Relaxed structures: VTiTaO6

In VTiTaO6, every V atom was replaced by Y or Ru. Each began in the structure of VTiTaO6, and the atoms and the lattice relaxed within its symmetry.

VTiTaO6 (P42nm), spin-polarized, relaxed in PBEsol (VASP):
{"group": "P4_2nm", "cell": {"a": 4.656, "c": 8.872}, "sites": [["O", "4c", 0.1974, 0.1974, 0.8364], ["O", "4c", 0.1986, 0.1986, 0.1693], ["O", "4c", 0.2007, 0.2007, 0.5047], ["Ta", "2a", 0, 0, 0.3378], ["Ti", "2a", 0, 0, 0.9986], ["V", "2a", 0, 0, 0.6697]]}

VTiTaO6 (P42nm), spin-polarized, relaxed in SOGGA (VASP):
{"group": "P4_2nm", "cell": {"a": 4.65, "c": 8.853}, "sites": [["O", "4c", 0.1975, 0.1975, 0.8363], ["O", "4c", 0.1988, 0.1988, 0.1693], ["O", "4c", 0.2008, 0.2008, 0.5049], ["Ta", "2a", 0, 0, 0.3378], ["Ti", "2a", 0, 0, 0.9985], ["V", "2a", 0, 0, 0.6696]]}

YTiTaO6 (P42nm), relaxed in PBEsol (VASP):
{"group": "P4_2nm", "cell": {"a": 4.795, "c": 9.459}, "sites": [["O", "4c", 0.1778, 0.1778, 0.1674], ["O", "4c", 0.2059, 0.2059, 0.856], ["O", "4c", 0.2082, 0.2082, 0.4832], ["Ta", "2a", 0, 0, 0.3376], ["Ti", "2a", 0, 0, 0.0039], ["Y", "2a", 0, 0, 0.6721]]}

YTiTaO6 (P42nm), relaxed in SOGGA (VASP):
{"group": "P4_2nm", "cell": {"a": 4.788, "c": 9.446}, "sites": [["O", "4c", 0.1779, 0.1779, 0.1674], ["O", "4c", 0.2059, 0.2059, 0.856], ["O", "4c", 0.2082, 0.2082, 0.4832], ["Ta", "2a", 0, 0, 0.3376], ["Ti", "2a", 0, 0, 0.004], ["Y", "2a", 0, 0, 0.6721]]}

RuTiTaO6 (P42nm), spin-polarized, relaxed in PBEsol (VASP):
{"group": "P4_2nm", "cell": {"a": 4.734, "c": 8.719}, "sites": [["O", "4c", 0.1967, 0.1967, 0.1693], ["O", "4c", 0.203, 0.203, 0.8378], ["O", "4c", 0.2104, 0.2104, 0.5025], ["Ru", "2a", 0, 0, 0.6676], ["Ta", "2a", 0, 0, 0.3441], ["Ti", "2a", 0, 0, 0.9962]]}

RuTiTaO6 (P42nm), spin-polarized, relaxed in SOGGA (VASP):
{"group": "P4_2nm", "cell": {"a": 4.73, "c": 8.686}, "sites": [["O", "4c", 0.1971, 0.1971, 0.1693], ["O", "4c", 0.2032, 0.2032, 0.8374], ["O", "4c", 0.2109, 0.2109, 0.5029], ["Ru", "2a", 0, 0, 0.6673], ["Ta", "2a", 0, 0, 0.3445], ["Ti", "2a", 0, 0, 0.996]]}
